LaCuZn2Ge (Imm2)

LaCuZn2Ge was modelled from LaAuZn2Si (Imm2) by replacing Au by Cu, then replacing Si by Ge.

r2SCAN: meta-GGA DFT (VASP), gave the structure
PBEsol: plane-wave DFT (GPAW), relaxed for itself
PET-OMat-S: machine-learned potential, relaxed for itself
SOGGA: plane-wave DFT (VASP), relaxed for itself

Computing times, on virtual CPUs of a shared Intel Xeon server
Method | k-points | One run
r2SCAN (VASP) | 9×9×9 | not given
r2SCAN (GPAW) | 9×9×9 | 15 min on 8 CPUs
PBEsol (GPAW) | 9×9×9 | 9.6 min on 4 CPUs
SOGGA (VASP) | 9×9×9 | not given
PET-OMat-S | n/a | under 1 s on 1 CPU
One run is the wall time to compute the 5-atom cell from scratch, at fixed geometry with those k-points, plus any analysis of its bands, orbitals and charges, which differs between methods.

SOGGA is a GGA for solids, which keeps the gradient expansion to second order. The density of states is a broadened average over interpolated bands, and can be 20% or more from the value at the Fermi level itself.

data_LaCuZn2Ge
_symmetry_space_group_name_H-M 'Imm2'
_symmetry_Int_Tables_number 44
_cell_length_a 4.206
_cell_length_b 4.259
_cell_length_c 10.431
_cell_angle_alpha 90
_cell_angle_beta 90
_cell_angle_gamma 90
loop_
_atom_site_label
_atom_site_fract_x
_atom_site_fract_y
_atom_site_fract_z
Ge1 0 0 0.6168
Zn1 0 0 0.3757
Zn2 0 0.5 0.2526
La1 0 0 0.0006
Cu1 0.5 0 0.2436

At 0 K, PET-OMat-S finds no imaginary vibration in a supercell of 40 atoms.

Formation energy (eV/atom): r2SCAN gives −0.496, PBEsol gives −0.460, PET-OMat-S gives −0.447, SOGGA gives −0.460
Volume per atom (Å³): r2SCAN gives 18.69, PBEsol gives 18.20, PET-OMat-S gives 19.09, SOGGA gives 17.96
Bulk modulus (GPa): PET-OMat-S gives 78
Density of states within 0.4 eV of E_F (states/eV per atom): r2SCAN gives 0.36, PBEsol gives 0.38, SOGGA gives 0.38

It has no band gap in r2SCAN.